Relaxed structures: Ta4FeCu

In Ta4FeCu, one Fe atom in 4 was replaced by Al or Cr. All runs used one cell of 24 atoms, in which the atoms and the lattice relaxed.

Ta4FeCu (P4/mcc), relaxed in r2SCAN (VASP):
{"group": "P4/mcc", "cell": {"a": 6.166, "c": 4.992}, "sites": [["Cu", "2c", 0.5, 0.5, 0.25], ["Fe", "2a", 0, 0, 0.25], ["Ta", "8m", 0.1519, 0.3302, 0]]}

Ta4FeCu (P4/mcc), relaxed in PBEsol (VASP):
{"group": "P4/mcc", "cell": {"a": 6.14, "c": 4.933}, "sites": [["Cu", "2c", 0.5, 0.5, 0.25], ["Fe", "2a", 0, 0, 0.25], ["Ta", "8m", 0.152, 0.3321, 0]]}

Al substituting for Fe in Ta4FeCu (P4/mcc), 1 in 4, relaxed in r2SCAN (VASP):
{"group": "I422", "cell": {"a": 8.818, "c": 9.833}, "sites": [["Al", "2b", 0, 0, 0.5], ["Cu", "4c", 0, 0.5, 0], ["Cu", "4d", 0, 0.5, 0.25], ["Fe", "2a", 0, 0, 0], ["Fe", "4e", 0, 0, 0.244], ["Ta", "16k", 0.0909, 0.2434, 0.1251], ["Ta", "16k", 0.0912, 0.2475, 0.6287]]}

Al substituting for Fe in Ta4FeCu (P4/mcc), 1 in 4, relaxed in PBEsol (VASP):
{"group": "I422", "cell": {"a": 8.78, "c": 9.732}, "sites": [["Al", "2b", 0, 0, 0.5], ["Cu", "4c", 0, 0.5, 0], ["Cu", "4d", 0, 0.5, 0.25], ["Fe", "2a", 0, 0, 0], ["Fe", "4e", 0, 0, 0.2432], ["Ta", "16k", 0.0914, 0.2442, 0.125], ["Ta", "16k", 0.0915, 0.2478, 0.6286]]}

Cr substituting for Fe in Ta4FeCu (P4/mcc), 1 in 4, spin-polarized, relaxed in r2SCAN (VASP):
{"group": "I422", "cell": {"a": 8.822, "c": 9.843}, "sites": [["Cr", "2b", 0, 0, 0.5], ["Cu", "4c", 0, 0.5, 0], ["Cu", "4d", 0, 0.5, 0.25], ["Fe", "2a", 0, 0, 0], ["Fe", "4e", 0, 0, 0.2452], ["Ta", "16k", 0.09, 0.245, 0.6262], ["Ta", "16k", 0.0915, 0.2453, 0.1245]]}

Cr substituting for Fe in Ta4FeCu (P4/mcc), 1 in 4, spin-polarized, relaxed in PBEsol (VASP):
{"group": "I422", "cell": {"a": 8.757, "c": 9.752}, "sites": [["Cr", "2b", 0, 0, 0.5], ["Cu", "4c", 0, 0.5, 0], ["Cu", "4d", 0, 0.5, 0.25], ["Fe", "2a", 0, 0, 0], ["Fe", "4e", 0, 0, 0.2494], ["Ta", "16k", 0.0904, 0.2429, 0.1251], ["Ta", "16k", 0.0911, 0.2452, 0.6256]]}
